Relaxed structures: PdAgF4

Films of PdAgF4 with (001) faces were cut to different thicknesses. Each has the bulk's composition, and bare surfaces. Indices refer to the conventional cell of the ordered crystal (P21/c). The in-plane lattice was held at the bulk's, and all atoms relaxed.

The (001) surface of PdAgF4 (P21/c), 5.6 Å film, relaxed in r2SCAN:
12
Lattice="5.9296 0 0 0 5.1841 0 0 0 17.998" pbc="T T F"
F 2.811 3.876 6.92
F 5.555 4.025 6.909
Pd 4.124 5.145 7.612
Ag 1.167 2.676 7.676
F 2.651 1.128 8.246
F 5.434 1.294 8.25
F 3.219 3.886 9.748
F 0.072 3.72 9.752
Ag 1.557 0.084 10.322
Pd 4.529 2.553 10.386
F 5.842 1.284 11.078
F 3.098 1.433 11.089

The (001) surface of PdAgF4 (P21/c), 5.6 Å film, relaxed in PBEsol:
12
Lattice="6.0416 0 0 0 5.074 0 0 0 17.998" pbc="T T F"
F 2.711 3.713 6.893
F 5.462 4.008 6.886
Ag 0.95 2.605 7.581
Pd 3.96 5.046 7.561
F 2.416 1.039 8.181
F 5.202 1.349 8.188
F 0.359 3.576 9.817
F 3.614 3.886 9.81
Ag 1.825 0.068 10.417
Pd 4.857 2.509 10.437
F 0.064 1.176 11.105
F 3.355 1.471 11.113

The (001) surface of PdAgF4 (P21/c), 8.4 Å film, relaxed in r2SCAN:
18
Lattice="5.9296 0 0 0 5.1841 0 0 0 20.8062" pbc="T T F"
F 2.87 4.116 6.832
F 5.542 4.729 7.218
Ag 1.027 3.09 7.593
Pd 3.839 0.368 7.694
F 2.122 1.225 8.15
F 4.885 1.893 8.518
F 3.792 4.149 9.747
F 0.552 3.438 9.97
Ag 1.816 0 10.403
Pd 4.781 2.592 10.403
F 3.079 1.746 10.837
F 5.769 1.035 11.06
F 4.676 3.291 12.288
F 1.51 3.959 12.656
Pd 5.722 4.816 13.112
Ag 2.604 2.094 13.214
F 4.019 0.455 13.588
F 0.761 1.068 13.974

The (001) surface of PdAgF4 (P21/c), 8.4 Å film, relaxed in PBEsol:
18
Lattice="6.0416 0 0 0 5.074 0 0 0 20.8062" pbc="T T F"
F 2.801 4.113 6.753
F 5.49 4.607 7.124
Ag 0.986 3.113 7.576
Pd 3.828 0.392 7.667
F 2.152 1.293 8.159
F 4.94 1.826 8.509
F 3.781 4.037 9.756
F 0.489 3.445 9.89
Ag 1.85 0 10.403
Pd 4.871 2.537 10.403
F 3.211 1.629 10.916
F 5.961 1.037 11.051
F 4.802 3.248 12.298
F 1.548 3.781 12.647
Pd 5.913 4.682 13.139
Ag 2.714 1.961 13.23
F 4.252 0.467 13.683
F 0.899 0.961 14.053

The (001) surface of PdAgF4 (P21/c), 11.2 Å film, relaxed in r2SCAN:
24
Lattice="5.9296 0 0 0 5.1841 0 0 0 23.6144" pbc="T T F"
F 2.956 3.945 6.82
F 5.628 4.503 7.229
Pd 3.941 0.135 7.746
Ag 1.13 2.875 7.653
F 2.225 0.984 8.252
F 5.022 1.583 8.649
F 4.044 3.986 9.514
F 0.663 3.17 10.085
Ag 1.944 5.007 10.358
Pd 4.836 2.435 10.479
F 3.078 1.719 10.935
F 5.768 0.762 11.361
F 4.701 3.354 12.254
F 1.462 4.311 12.679
Pd 5.633 5.027 13.135
Ag 2.595 2.415 13.256
F 3.876 0.578 13.53
F 0.496 1.394 14.1
F 5.447 4.175 14.966
F 2.314 3.576 15.363
Pd 0.598 2.727 15.868
Ag 3.409 0.283 15.961
F 4.841 1.911 16.386
F 1.583 1.353 16.795

The (001) surface of PdAgF4 (P21/c), 11.2 Å film, relaxed in PBEsol:
24
Lattice="6.0416 0 0 0 5.074 0 0 0 23.6144" pbc="T T F"
F 2.812 3.924 6.782
F 5.512 4.35 7.17
Ag 1.019 2.875 7.643
Pd 3.866 0.142 7.746
F 2.187 1.047 8.279
F 5.023 1.502 8.652
F 3.985 3.865 9.533
F 0.555 3.151 10.015
Ag 1.939 4.877 10.333
Pd 4.871 2.359 10.487
F 3.139 1.598 11.011
F 5.907 0.753 11.349
F 4.759 3.29 12.265
F 1.486 4.135 12.604
Pd 5.795 4.896 13.128
Ag 2.686 2.34 13.281
F 4.07 0.614 13.599
F 0.64 1.328 14.082
F 5.644 4.039 14.962
F 2.438 3.584 15.336
Pd 0.759 2.679 15.868
Ag 3.606 0.338 15.971
F 5.155 1.813 16.445
F 1.814 1.387 16.833
